Relaxed structures: ScFePt2

In ScFePt2, a fraction x of the Sc atoms was replaced by Zr. Every composition used one cell of 12 atoms with 3 of these sites, and the atoms and the lattice relaxed.

ScFePt2 (C2/m), spin-polarized, relaxed in r2SCAN:
{"group": "C2/m", "cell": {"a": 5.675, "b": 5.678, "c": 3.805, "beta": 90.02}, "sites": [["Fe", "2b", 0, 0.5, 0], ["Pt", "4f", 0.25, 0.25, 0.5], ["Sc", "2a", 0, 0, 0]]}

ScFePt2 (C2/m), spin-polarized, relaxed in PBEsol:
{"group": "C2/m", "cell": {"a": 5.591, "b": 5.592, "c": 3.798, "beta": 90.01}, "sites": [["Fe", "2b", 0, 0.5, 0], ["Pt", "4f", 0.25, 0.25, 0.5], ["Sc", "2a", 0, 0, 0]]}

ScFePt2 (C2/m), spin-polarized, relaxed in HISS:
{"group": "C2/m", "cell": {"a": 5.757, "b": 5.757, "c": 3.776, "beta": 90.01}, "sites": [["Fe", "2b", 0, 0.5, 0], ["Pt", "4f", 0.25, 0.25, 0.5], ["Sc", "2a", 0, 0, 0]]}

ScFePt2 (started in C2/m), spin-polarized, relaxed in HSE06:
{"group": "Cmmm", "cell": {"a": 5.737, "b": 5.738, "c": 3.793}, "sites": [["Fe", "2b", 0, 0.5, 0], ["Pt", "4f", 0.25, 0.25, 0.5], ["Sc", "2a", 0, 0, 0]]}

ZrSc2Fe3Pt6 (C2/m), spin-polarized, relaxed in PBEsol:
{"group": "C2/m", "cell": {"a": 9.513, "b": 5.568, "c": 6.768, "beta": 91.12}, "sites": [["Fe", "2b", 0, 0.5, 0], ["Fe", "4i", 0.1659, 0, 0.6675], ["Pt", "4e", 0.25, 0.25, 0], ["Pt", "8j", 0.084, 0.2508, 0.3348], ["Sc", "4i", 0.1667, 0.5, 0.6677], ["Zr", "2a", 0, 0, 0]]}

ZrSc2Fe3Pt6 (C2/m), spin-polarized, relaxed in HISS:
{"group": "C2/m", "cell": {"a": 9.608, "b": 5.706, "c": 6.88, "beta": 92.41}, "sites": [["Fe", "2b", 0, 0.5, 0], ["Fe", "4i", 0.1669, 0, 0.666], ["Pt", "4e", 0.25, 0.25, 0], ["Pt", "8j", 0.0832, 0.2504, 0.3337], ["Sc", "4i", 0.1667, 0.5, 0.6666], ["Zr", "2a", 0, 0, 0]]}

ZrSc2Fe3Pt6 (C2/m), spin-polarized, relaxed in HSE06:
{"group": "C2/m", "cell": {"a": 9.607, "b": 5.693, "c": 6.884, "beta": 92.1}, "sites": [["Fe", "2b", 0, 0.5, 0], ["Fe", "4i", 0.1669, 0, 0.6663], ["Pt", "4e", 0.25, 0.25, 0], ["Pt", "8j", 0.083, 0.2506, 0.3338], ["Sc", "4i", 0.1673, 0.5, 0.6663], ["Zr", "2a", 0, 0, 0]]}

Zr2ScFe3Pt6 (C2/m), spin-polarized, relaxed in PBEsol:
{"group": "C2/m", "cell": {"a": 9.584, "b": 5.547, "c": 6.781, "beta": 90.2}, "sites": [["Fe", "2c", 0, 0, 0.5], ["Fe", "4i", 0.1674, 0.5, 0.166], ["Pt", "4f", 0.25, 0.25, 0.5], ["Pt", "8j", 0.0827, 0.2507, 0.8319], ["Sc", "2d", 0, 0.5, 0.5], ["Zr", "4i", 0.1671, 0, 0.1652]]}

ZrFePt2 (C2/m), spin-polarized, relaxed in r2SCAN:
{"group": "C2/m", "cell": {"a": 5.613, "b": 5.613, "c": 3.977, "beta": 90.02}, "sites": [["Fe", "2b", 0, 0.5, 0], ["Pt", "4f", 0.25, 0.25, 0.5], ["Zr", "2a", 0, 0, 0]]}

ZrFePt2 (started in C2/m), spin-polarized, relaxed in PBEsol:
{"group": "Cmmm", "cell": {"a": 5.529, "b": 5.531, "c": 3.953}, "sites": [["Fe", "2b", 0, 0.5, 0], ["Pt", "4f", 0.25, 0.25, 0.5], ["Zr", "2a", 0, 0, 0]]}

ZrFePt2 (C2/m), spin-polarized, relaxed in HISS (doubtful):
{"group": "C2/m", "cell": {"a": 5.674, "b": 5.673, "c": 3.964, "beta": 90.04}, "sites": [["Fe", "2b", 0, 0.5, 0], ["Pt", "4f", 0.25, 0.25, 0.5], ["Zr", "2a", 0, 0, 0]]}

ZrFePt2 (C2/m), spin-polarized, relaxed in HSE06:
{"group": "C2/m", "cell": {"a": 5.67, "b": 5.671, "c": 3.96, "beta": 90.07}, "sites": [["Fe", "2b", 0, 0.5, 0], ["Pt", "4f", 0.25, 0.25, 0.5], ["Zr", "2a", 0, 0, 0]]}
